Relaxed structures: C

One point defect at a time was put into pure C: C vacancy; F interstitial. The perfect cell has 54 atoms. Its lattice was held, and the atoms relaxed.

A neutral C vacancy in C (Fd-3m), 54-atom cell, relaxed in PBEsol:
{"group": "F-43m", "cell": {"a": 10.661}, "sites": [["C", "4c", 0.25, 0.25, 0.25], ["C", "16e", 0.0833, 0.0833, 0.5833], ["C", "16e", 0.0898, 0.0898, 0.9102], ["C", "16e", 0.1666, 0.1666, 0.6666], ["C", "16e", 0.1667, 0.1667, 0.3333], ["C", "24f", 0, 0, 0.3332], ["C", "24g", 0.0838, 0.25, 0.75], ["C", "48h", 0.0001, 0.1654, 0.1654], ["C", "48h", 0.0831, 0.0831, 0.2498]]}

A neutral F interstitial in C (Fd-3m), 54-atom cell, relaxed in PBEsol:
55
Lattice="0 5.3307 5.3307 5.3307 0 5.3307 5.3307 5.3307 0" pbc="T T T"
C 1.79 1.77 0.038
C 5.327 5.339 0.015
C 2.698 2.75 0.841
C 0.876 0.869 0.937
C 4.44 4.457 0.895
C 5.323 3.548 1.784
C 1.789 3.557 1.785
C 3.548 5.334 1.791
C 5.319 7.104 1.797
C 6.957 5.198 1.854
C 0.892 2.66 2.669
C 4.465 2.693 2.672
C 2.661 4.445 2.68
C 6.139 4.366 2.708
C 4.429 6.215 2.684
C 7.69 5.934 2.985
C 5.311 1.764 3.565
C 3.544 3.546 3.56
C 7.079 3.517 3.59
C 1.775 5.338 3.568
C 5.297 5.311 3.578
C 3.55 7.111 3.565
C 7.069 7.098 3.598
C 8.836 5.268 3.654
C 4.455 8.016 4.422
C 4.414 0.88 4.462
C 6.202 2.636 4.479
C 2.659 2.655 4.451
C 4.419 4.432 4.465
C 7.974 4.406 4.49
C 0.887 4.451 4.45
C 2.666 6.222 4.46
C 6.211 6.21 4.453
C 1.784 3.56 5.337
C 8.891 3.586 5.31
C 3.563 5.345 5.337
C 5.395 7.134 5.271
C 5.316 3.546 5.356
C 7.094 5.321 5.361
C 8.873 7.106 5.35
C 4.577 6.28 6.104
C 4.428 2.663 6.242
C 6.206 4.441 6.244
C 7.986 6.217 6.239
C 6.236 8.004 6.216
C 2.64 4.432 6.25
C 3.845 7.412 6.838
C 5.327 5.363 7.105
C 7.105 7.11 7.12
C 8.868 8.886 7.127
F 3.098 6.327 7.229
C 4.413 4.464 8.005
C 6.214 6.223 8.009
C 7.984 7.991 8.016
C 5.331 3.574 8.872
